Relaxed structures: Ba2LuBiO6

The crystal structure of Ba2LuBiO6 was changed from R-3 to Fm-3m or C2/m. The composition was held, and the atoms and the lattice relaxed within each structure's symmetry.

Ba2LuBiO6 (R-3), relaxed in HSE06 (VASP):
{"group": "R-3", "cell": {"a": 6.036, "c": 14.71}, "sites": [["Ba", "6c", 0, 0, 0.2504], ["Bi", "3b", 0, 0, 0.5], ["Lu", "3a", 0, 0, 0], ["O", "18f", 0.0095, 0.4643, 0.2481]]}

Ba2LuBiO6 (R-3), relaxed in PBEsol (ABINIT):
{"group": "R-3", "cell": {"a": 6.027, "c": 14.649}, "sites": [["Ba", "6c", 0, 0, 0.2503], ["Bi", "3b", 0, 0, 0.5], ["Lu", "3a", 0, 0, 0], ["O", "18f", 0.0051, 0.4591, 0.2492]]}

Ba2LuBiO6 (R-3), relaxed in BEEF-vdW (VASP):
{"group": "R-3", "cell": {"a": 6.127, "c": 14.899}, "sites": [["Ba", "6c", 0, 0, 0.2503], ["Bi", "3b", 0, 0, 0.5], ["Lu", "3a", 0, 0, 0], ["O", "18f", 0.0064, 0.4584, 0.2489]]}

Ba2LuBiO6 (R-3), relaxed in SCAN (VASP):
{"group": "R-3", "cell": {"a": 6.041, "c": 14.699}, "sites": [["Ba", "6c", 0, 0, 0.2503], ["Bi", "3b", 0, 0, 0.5], ["Lu", "3a", 0, 0, 0], ["O", "18f", 0.0066, 0.4657, 0.2488]]}

Ba2LuBiO6 (R-3), relaxed in PBEsol+D3(BJ) (SIESTA):
{"group": "R-3", "cell": {"a": 6.012, "c": 14.566}, "sites": [["Ba", "6c", 0, 0, 0.2501], ["Bi", "3b", 0, 0, 0.5], ["Lu", "3a", 0, 0, 0], ["O", "18f", 0.0033, 0.4552, 0.2497]]}

Ba2LuBiO6 (Fm-3m), relaxed in HSE06 (VASP):
{"group": "Fm-3m", "cell": {"a": 8.53}, "sites": [["Ba", "8c", 0.25, 0.25, 0.25], ["Bi", "4b", 0, 0, 0.5], ["Lu", "4a", 0, 0, 0], ["O", "24e", 0, 0, 0.2563]]}

Ba2LuBiO6 (Fm-3m), relaxed in PBEsol (ABINIT):
{"group": "Fm-3m", "cell": {"a": 8.51}, "sites": [["Ba", "8c", 0.25, 0.25, 0.25], ["Bi", "4b", 0, 0, 0.5], ["Lu", "4a", 0, 0, 0], ["O", "24e", 0, 0, 0.2531]]}

Ba2LuBiO6 (Fm-3m), relaxed in BEEF-vdW (VASP):
{"group": "Fm-3m", "cell": {"a": 8.649}, "sites": [["Ba", "8c", 0.25, 0.25, 0.25], ["Bi", "4b", 0, 0, 0.5], ["Lu", "4a", 0, 0, 0], ["O", "24e", 0, 0, 0.2541]]}

Ba2LuBiO6 (Fm-3m), relaxed in SCAN (VASP):
{"group": "Fm-3m", "cell": {"a": 8.53}, "sites": [["Ba", "8c", 0.25, 0.25, 0.25], ["Bi", "4b", 0, 0, 0.5], ["Lu", "4a", 0, 0, 0], ["O", "24e", 0, 0, 0.2543]]}

Ba2LuBiO6 (Fm-3m), relaxed in PBEsol+D3(BJ) (SIESTA):
{"group": "Fm-3m", "cell": {"a": 8.48}, "sites": [["Ba", "8c", 0.25, 0.25, 0.25], ["Bi", "4b", 0, 0, 0.5], ["Lu", "4a", 0, 0, 0], ["O", "24e", 0, 0, 0.2517]]}

Ba2LuBiO6 (C2/m), relaxed in PBEsol (ABINIT):
{"group": "C2/m", "cell": {"a": 10.4, "b": 6.002, "c": 6.04, "beta": 125.42}, "sites": [["Ba", "4i", 0.2497, 0, 0.7467], ["Bi", "2d", 0, 0.5, 0.5], ["Lu", "2a", 0, 0, 0], ["O", "4i", 0.2465, 0.5, 0.7993], ["O", "8j", 0.0281, 0.2526, 0.2819]]}

Ba2LuBiO6 (C2/m), relaxed in BEEF-vdW (VASP):
{"group": "C2/m", "cell": {"a": 10.572, "b": 6.104, "c": 6.139, "beta": 125.41}, "sites": [["Ba", "4i", 0.2497, 0, 0.7467], ["Bi", "2d", 0, 0.5, 0.5], ["Lu", "2a", 0, 0, 0], ["O", "4i", 0.2455, 0.5, 0.7996], ["O", "8j", 0.0287, 0.2535, 0.2835]]}

Ba2LuBiO6 (C2/m), relaxed in SCAN (VASP):
{"group": "C2/m", "cell": {"a": 10.428, "b": 6.021, "c": 6.049, "beta": 125.38}, "sites": [["Ba", "4i", 0.2496, 0, 0.7475], ["Bi", "2d", 0, 0.5, 0.5], ["Lu", "2a", 0, 0, 0], ["O", "4i", 0.2453, 0.5, 0.7911], ["O", "8j", 0.0239, 0.2539, 0.2789]]}

Ba2LuBiO6 (C2/m), relaxed in PBEsol+D3(BJ) (SIESTA):
{"group": "C2/m", "cell": {"a": 10.365, "b": 5.974, "c": 6.028, "beta": 125.48}, "sites": [["Ba", "4i", 0.2499, 0, 0.747], ["Bi", "2d", 0, 0.5, 0.5], ["Lu", "2a", 0, 0, 0], ["O", "4i", 0.2479, 0.5, 0.8041], ["O", "8j", 0.03, 0.2512, 0.2825]]}
